Tetragonal Au3Hg2In3Se8 from first principles

Au3Hg2In3Se8 was modelled from Ag3Hg2In3Te8 (P-4) by replacing Te by Se, then replacing Ag by Au.

r2SCAN: meta-GGA DFT (our DFT code), gave the structure
PBEsol: plane-wave DFT (our DFT code), relaxed for itself
PET-OMat-S: machine-learned potential, relaxed for itself

Computing times, on virtual CPUs of a shared AMD EPYC server
Method | k-points | One run
r2SCAN (our DFT code) | 5×5×2 | 1.7 min on 2 CPUs
r2SCAN (VASP) | 5×5×2 | not given
PBEsol (our DFT code) | 5×5×2 | 2 min on 1 CPU
SCAN (VASP) | 5×5×2 | not given
TASK (GPAW) | 5×5×2 | not given
HSE06 (VASP) | 3×3×1 | not given
PET-OMat-S | n/a | under 1 s on 1 CPU
One run is the wall time to compute the 16-atom cell from scratch, at fixed geometry with those k-points, plus any analysis of its bands, orbitals and charges, which differs between methods.

A machine-learned potential finds that this structure, once disturbed, distorts and gains at least 35 meV per atom.

Formation energy (eV/atom): r2SCAN gives −0.348, PBEsol gives −0.242, PET-OMat-S gives −0.282
Volume per atom (Å³): r2SCAN gives 28.13, PBEsol gives 27.53, PET-OMat-S gives 29.16
Highest TO phonon at Γ (cm⁻¹): PBEsol gives 203, PET-OMat-S gives 191

It has no band gap in r2SCAN.

At 0 K, PBEsol finds a vibration that is very soft or unstable.

The crystal is tetragonal (P-4). Its primitive cell in fractional coordinates:
a, b, c = 6.094, 6.094, 12.119 Å; α, β, γ = 90°, 90°, 90°
Au 0 0 0
Au 0 0.5 0.2436
Au 0.5 0 0.7564
In 0.5 0.5 0
In 0 0.5 0.7522
In 0.5 0 0.2478
Se 0.2488 0.248 0.1228
Se 0.248 0.7512 0.8772
Se 0.7512 0.752 0.1228
Se 0.752 0.2488 0.8772
Se 0.2469 0.7484 0.368
Se 0.7484 0.7531 0.632
Se 0.7531 0.2516 0.368
Se 0.2516 0.2469 0.632
Hg 0 0 0.5
Hg 0.5 0.5 0.5

In has 4 Se at 2.62 to 2.63 Å; Hg has 4 Se at 2.68 to 2.69 Å; Au has 4 Se at 2.61 Å.